Relaxed structures: YTiSi2O7

One point defect at a time was put into YTiSi2O7: O vacancy (site 2 of 4); Ti interstitial. The perfect cell has 33 atoms. Its lattice was held, and the atoms relaxed.

YTiSi2O7 (C2), spin-polarized, relaxed in PBEsol:
{"group": "C2", "cell": {"a": 6.61, "b": 8.554, "c": 4.659, "beta": 100.5}, "sites": [["O", "2b", 0, 0.2442, 0.5], ["O", "4c", 0.116, 0.8027, 0.2803], ["O", "4c", 0.2095, 0.4577, 0.2261], ["O", "4c", 0.2347, 0.648, 0.7938], ["Si", "4c", 0.2217, 0.2959, 0.4128], ["Ti", "2a", 0, 0.6178, 0], ["Y", "2a", 0, 0.0017, 0]]}

A neutral O vacancy (site 2 of 4) in YTiSi2O7 (C2), 33-atom cell, spin-polarized, relaxed in PBEsol:
32
Lattice="5.7626 0 4.5795 4.153 -4.2768 -4.5815 4.153 4.2768 -4.5815" pbc="T T T"
O 6.891 -1.705 -5.851
O 9.548 -0.356 -5.593
O 5.928 1.261 -5.5
Ti 10.785 1.018 -4.594
Y 7.463 -0.037 -4.538
O 5.785 -3.002 -3.598
O 9.029 1.245 -3.621
O 5.383 -0.355 -3.528
O 11.973 -0.357 -3.544
O 4.704 2.603 -3.3
Si 5.271 -1.738 -2.678
Si 11.855 -1.749 -2.695
Si 8.581 2.515 -2.675
O 10.295 -2.195 -2.387
O 3.725 -2.173 -2.342
O 7.044 2.094 -2.229
Si 8.679 -1.732 -2.073
Si 2.195 -1.748 -1.884
Si 5.494 2.545 -1.883
O 6.067 -1.672 -1.268
O 9.415 2.594 -1.276
O 8.307 -3.005 -0.993
O 2.118 -0.351 -1.04
O 8.732 -0.393 -1.039
O 5.024 1.3 -0.899
Y 9.903 -4.226 -0.002
Y 6.638 0.029 0.013
Ti 3.32 0.977 0.02
Ti 9.919 0.987 -0.027
O 8.22 1.27 0.945
O 4.49 -0.388 1.031
O 7.126 -1.693 1.297

A neutral O vacancy (site 2 of 4) in YTiSi2O7 (C2), 33-atom cell, spin-polarized, relaxed in r2SCAN:
32
Lattice="5.7946 0 4.5689 4.1699 -4.2931 -4.5632 4.1699 4.2931 -4.5632" pbc="T T T"
O 6.909 -1.706 -5.823
O 9.587 -0.374 -5.572
O 5.955 1.278 -5.489
Ti 10.83 1.016 -4.569
Y 7.495 -0.022 -4.518
O 5.814 -3.004 -3.575
O 9.065 1.266 -3.596
O 5.408 -0.371 -3.505
O 12.028 -0.375 -3.513
O 4.741 2.618 -3.284
Si 11.909 -1.76 -2.669
Si 5.289 -1.747 -2.66
Si 8.608 2.526 -2.655
O 10.354 -2.202 -2.355
O 3.745 -2.181 -2.337
O 7.073 2.11 -2.217
Si 8.742 -1.746 -2.057
Si 2.218 -1.756 -1.885
Si 5.525 2.551 -1.876
O 6.074 -1.675 -1.257
O 9.439 2.609 -1.267
O 8.766 -0.402 -1.052
O 8.348 -3.01 -0.993
O 2.14 -0.37 -1.041
O 5.046 1.309 -0.906
Y 9.952 -4.236 0.003
Y 6.671 0.035 0.015
Ti 3.336 0.974 0.023
Ti 9.97 0.992 -0.017
O 4.509 -0.401 1.04
O 8.259 1.28 0.961
O 7.182 -1.693 1.298

A neutral Ti interstitial in YTiSi2O7 (C2), 33-atom cell, spin-polarized, relaxed in PBEsol:
34
Lattice="5.7626 0 4.5795 4.153 -4.2768 -4.5815 4.153 4.2768 -4.5815" pbc="T T T"
O 7.213 -1.699 -5.898
O 9.537 -0.348 -5.739
O 5.912 1.243 -5.499
Ti 10.727 0.919 -4.569
Y 7.416 -0.026 -4.467
O 5.827 -3.026 -3.651
O 8.951 1.24 -3.606
O 5.387 -0.409 -3.515
O 4.51 2.665 -3.492
O 11.858 -0.365 -3.37
O 8.237 -1.722 -3.285
Si 8.504 2.561 -2.784
Si 5.28 -1.811 -2.7
O 6.875 2.327 -2.562
Si 11.892 -1.76 -2.514
O 3.736 -2.28 -2.407
Si 5.246 2.57 -2.083
Si 2.239 -1.828 -1.917
O 10.468 -2.162 -1.777
Si 8.844 -1.761 -1.794
O 6.059 -1.787 -1.285
O 9.049 2.627 -1.233
O 2.191 -0.409 -1.121
O 8.652 -0.351 -1.016
O 5.251 1.34 -0.99
O 8.348 -3.032 -0.903
Ti 7.047 2.819 -0.425
Y 6.623 -0.114 -0.004
Ti 3.427 0.99 0.021
Ti 9.877 0.986 -0.048
O 4.622 -0.326 1.027
O 8.022 1.33 0.974
O 7.07 -1.783 1.344
Y 5.95 0.133 4.358

A neutral Ti interstitial in YTiSi2O7 (C2), 33-atom cell, spin-polarized, relaxed in r2SCAN:
34
Lattice="5.7946 0 4.5689 4.1699 -4.2931 -4.5632 4.1699 4.2931 -4.5632" pbc="T T T"
O 7.162 -1.733 -5.823
O 9.554 -0.353 -5.74
O 5.968 1.286 -5.473
Y 7.463 -0.013 -4.475
Ti 10.767 0.93 -4.525
O 5.85 -3.041 -3.621
O 8.99 1.249 -3.56
O 5.44 -0.425 -3.495
O 4.527 2.663 -3.457
O 8.276 -1.721 -3.269
O 11.885 -0.383 -3.301
Si 8.554 2.576 -2.767
Si 5.308 -1.82 -2.69
O 6.927 2.373 -2.574
Si 11.927 -1.788 -2.475
O 3.755 -2.251 -2.419
Si 5.324 2.584 -2.098
Si 2.263 -1.814 -1.911
O 10.487 -2.204 -1.791
Si 8.879 -1.792 -1.788
O 6.064 -1.794 -1.274
O 9.087 2.649 -1.228
O 2.203 -0.405 -1.115
O 8.703 -0.393 -1.001
O 5.293 1.363 -1.01
O 8.377 -3.063 -0.914
Ti 7.077 2.857 -0.41
Y 6.669 -0.112 -0.014
Ti 3.453 0.977 0.036
Ti 9.939 0.966 -0.045
O 4.662 -0.345 1.009
O 8.049 1.351 0.975
O 7.125 -1.769 1.351
Y 5.973 0.135 4.366
